Relaxed structures: Nb2C

In Nb2C, a fraction x of the Nb atoms was replaced by Hf. Every composition used one cell of 9 atoms with 6 of these sites, and the atoms and the lattice relaxed.

Nb2C (P-3m1), relaxed in PBEsol (our DFT code):
{"group": "P-3m1", "cell": {"a": 3.11, "c": 4.948}, "sites": [["C", "1a", 0, 0, 0], ["Nb", "2d", "1/3", "2/3", 0.7499]]}

Nb2C (P-3m1), relaxed in optB86b-vdW (VASP):
{"group": "P-3m1", "cell": {"a": 3.137, "c": 4.977}, "sites": [["C", "1a", 0, 0, 0], ["Nb", "2d", "1/3", "2/3", 0.2523]]}

Nb2C (P-3m1), relaxed in mBEEF (VASP):
{"group": "P-3m1", "cell": {"a": 3.115, "c": 4.949}, "sites": [["C", "1a", 0, 0, 0], ["Nb", "2d", "1/3", "2/3", 0.7501]]}

Nb2C (P-3m1), relaxed in HSE06 (our DFT code):
{"group": "P-3m1", "cell": {"a": 3.115, "c": 4.958}, "sites": [["C", "1a", 0, 0, 0], ["Nb", "2d", "1/3", "2/3", 0.2496]]}

Hf2Nb4C3 (C2/m), relaxed in mBEEF (VASP):
{"group": "C2/m", "cell": {"a": 5.39, "b": 9.594, "c": 5.058, "beta": 96.37}, "sites": [["C", "2b", 0, 0.5, 0], ["C", "4g", 0, 0.1699, 0], ["Hf", "4i", 0.193, 0, 0.2555], ["Nb", "8j", 0.1952, 0.3319, 0.2428]]}

Hf2Nb4C3 (C2/m), relaxed in r2SCAN (our DFT code):
{"group": "C2/m", "cell": {"a": 5.424, "b": 9.654, "c": 5.092, "beta": 95.91}, "sites": [["C", "2b", 0, 0.5, 0], ["C", "4g", 0, 0.1705, 0], ["Hf", "4i", 0.1911, 0, 0.2565], ["Nb", "8j", 0.1926, 0.332, 0.2436]]}

Hf2Nb4C3 (C2/m), relaxed in HSE06 (our DFT code):
{"group": "C2/m", "cell": {"a": 5.402, "b": 9.622, "c": 5.085, "beta": 96.27}, "sites": [["C", "2b", 0, 0.5, 0], ["C", "4g", 0, 0.1712, 0], ["Hf", "4i", 0.1921, 0, 0.2565], ["Nb", "8j", 0.1941, 0.332, 0.2418]]}

HfNbC (Cm), relaxed in optB86b-vdW (VASP):
{"group": "Cm", "cell": {"a": 5.559, "b": 9.494, "c": 5.119, "beta": 91.98}, "sites": [["C", "2a", 0.3278, 0, 0.0016], ["C", "4b", 0.3362, 0.3333, 0.0022], ["Hf", "2a", 0.1755, 0.5, 0.2545], ["Hf", "4b", 0.4911, 0.1681, 0.7459], ["Nb", "2a", 0.4944, 0.5, 0.758], ["Nb", "4b", 0.1738, 0.1659, 0.2449]]}

HfNbC (Cm), relaxed in r2SCAN (our DFT code):
{"group": "Cm", "cell": {"a": 5.565, "b": 9.527, "c": 5.128, "beta": 91.69}, "sites": [["C", "2a", 0.3412, 0, 0.9975], ["C", "4b", 0.3294, 0.3333, 0.9974], ["Hf", "2a", 0.492, 0.5, 0.7469], ["Hf", "4b", 0.1747, 0.1681, 0.2531], ["Nb", "2a", 0.171, 0.5, 0.2397], ["Nb", "4b", 0.4939, 0.1659, 0.7575]]}

HfNbC (Cm), relaxed in HSE06 (our DFT code):
{"group": "Cm", "cell": {"a": 5.555, "b": 9.493, "c": 5.129, "beta": 91.91}, "sites": [["C", "2a", 0.3241, 0, 0.003], ["C", "4b", 0.3381, 0.3334, 0.003], ["Hf", "2a", 0.1751, 0.5, 0.2532], ["Hf", "4b", 0.4911, 0.1682, 0.7467], ["Nb", "2a", 0.495, 0.5, 0.7636], ["Nb", "4b", 0.1737, 0.1661, 0.2403]]}

HfNbC (Cm), relaxed in vdW-DF2 (SIESTA):
{"group": "Cm", "cell": {"a": 5.664, "b": 9.701, "c": 5.205, "beta": 91.55}, "sites": [["C", "2a", 0.3394, 0, 0.9979], ["C", "4b", 0.3303, 0.3333, 0.9977], ["Hf", "2a", 0.4918, 0.5, 0.7451], ["Hf", "4b", 0.1746, 0.1684, 0.2552], ["Nb", "2a", 0.1701, 0.5, 0.2436], ["Nb", "4b", 0.4945, 0.1656, 0.7538]]}

Hf5NbC3 (P31m), relaxed in HSE06 (our DFT code):
{"group": "P31m", "cell": {"a": 5.643, "c": 5.251}, "sites": [["C", "3c", 0, 0.3291, 0.003], ["Hf", "2b", "1/3", "2/3", 0.2396], ["Hf", "3c", 0, 0.6693, 0.7608], ["Nb", "1a", 0, 0, 0.2293]]}

Hf2C (P-3m1), relaxed in PBEsol (our DFT code):
{"group": "P-3m1", "cell": {"a": 3.251, "c": 5.268}, "sites": [["C", "1a", 0, 0, 0], ["Hf", "2d", "1/3", "2/3", 0.2378]]}

Hf2C (P-3m1), relaxed in mBEEF (VASP):
{"group": "P-3m1", "cell": {"a": 3.249, "c": 5.272}, "sites": [["C", "1a", 0, 0, 0], ["Hf", "2d", "1/3", "2/3", 0.2356]]}

Hf2C (P-3m1), relaxed in HSE06 (our DFT code):
{"group": "P-3m1", "cell": {"a": 3.283, "c": 5.325}, "sites": [["C", "1a", 0, 0, 0], ["Hf", "2d", "1/3", "2/3", 0.7649]]}

Hf2C (P-3m1), relaxed in vdW-DF2 (SIESTA):
{"group": "P-3m1", "cell": {"a": 3.329, "c": 5.359}, "sites": [["C", "1a", 0, 0, 0], ["Hf", "2d", "1/3", "2/3", 0.2412]]}
